Relaxed structures: SnSb

Films of SnSb were cut with (100) or (110) faces. Each has the bulk's composition, and bare surfaces. The in-plane lattice was held at the bulk's, and all atoms relaxed.

The (100) surface of SnSb (P4/mmm), 9.3 Å film, relaxed in PBE (GPAW):
6
Lattice="3.0787 0 0 0 6.216 0 0 0 19.173" pbc="T T F"
Sn 0 0 6.621
Sb 0 3.108 6.559
Sn 0 0 9.587
Sb 0 3.108 9.587
Sn 0 0 12.552
Sb 0 3.108 12.614

The (110) surface of SnSb (P4/mmm), 8.7 Å film, relaxed in PBE (GPAW):
8
Lattice="6.216 0 0 0 4.3539 0 0 0 19.5475" pbc="T T F"
Sb 3.108 2.177 6.25
Sn 0 2.177 6.686
Sb 3.108 0 8.177
Sn 0 0 8.712
Sn 0 2.177 10.836
Sb 3.108 2.177 11.37
Sn 0 0 12.861
Sb 3.108 0 13.298
